Computed properties of Ag2HgGeSe3Te (Cm)

The starting structure is a calculated one from the Open Quantum Materials Database.

How was it computed?
We optimised the atoms and lattice with plane-wave r2SCAN in VASP, keeping the symmetry. We then ran the hybrid HSE06 (VASP) on the result. For comparison we relaxed it with PBEsol (GPAW).

Computing times, on virtual CPUs of a shared Intel Xeon server
Method | k-points | One run
r2SCAN (VASP) | 5×5×4 | not given
r2SCAN (GPAW) | 5×5×4 | 7.8 min on 8 CPUs
PBEsol (GPAW) | 5×5×4 | 3.5 min on 2 CPUs
mBJ (VASP) | 5×5×4 | not given
HSE06 (VASP) | 3×3×3 | not given
HSEsol (VASP) | 3×3×3 | not given
One run is the wall time to compute the 8-atom cell from scratch, at fixed geometry with those k-points, plus any analysis of its bands, orbitals and charges, which differs between methods.

Spin-orbit coupling is left out of the properties listed below, though the crystal holds Hg and Te.

What does the calculation predict?
Band gap (eV): r2SCAN gives 0.00, HSE06 gives 0.37, PBEsol gives 0.00
Formation energy (eV/atom): r2SCAN gives −0.211, PBEsol gives −0.146
Volume per atom (Å³): r2SCAN gives 27.85, PBEsol gives 27.08

It has no band gap in r2SCAN.

What is known of its stability?
At 0 K, the machine-learned potential PET-OMat-S finds no imaginary vibration in a supercell of 64 atoms.

Where are the atoms?
data_Ag2HgGeSe3Te
_symmetry_space_group_name_H-M 'Cm'
_symmetry_Int_Tables_number 8
_cell_length_a 8.627
_cell_length_b 8.459
_cell_length_c 7.414
_cell_angle_alpha 90
_cell_angle_beta 124.56
_cell_angle_gamma 90
loop_
_atom_site_label
_atom_site_fract_x
_atom_site_fract_y
_atom_site_fract_z
Ge1 0.0253 0 0.5214
Se1 0.1354 0 0.2907
Se2 0.1239 0.227 0.7559
Ag1 0.4883 0.2712 0.9999
Te1 0.6584 0 0.2483
Hg1 0.5213 0 0.5109

Ag has 3 Se at 2.62 to 2.65 and 1 Te at 2.78 Å; Hg has 3 Se at 2.75 to 2.76 and 1 Te at 2.79 Å; Ge has 3 Se at 2.38 to 2.40 and 1 Te at 2.62 Å.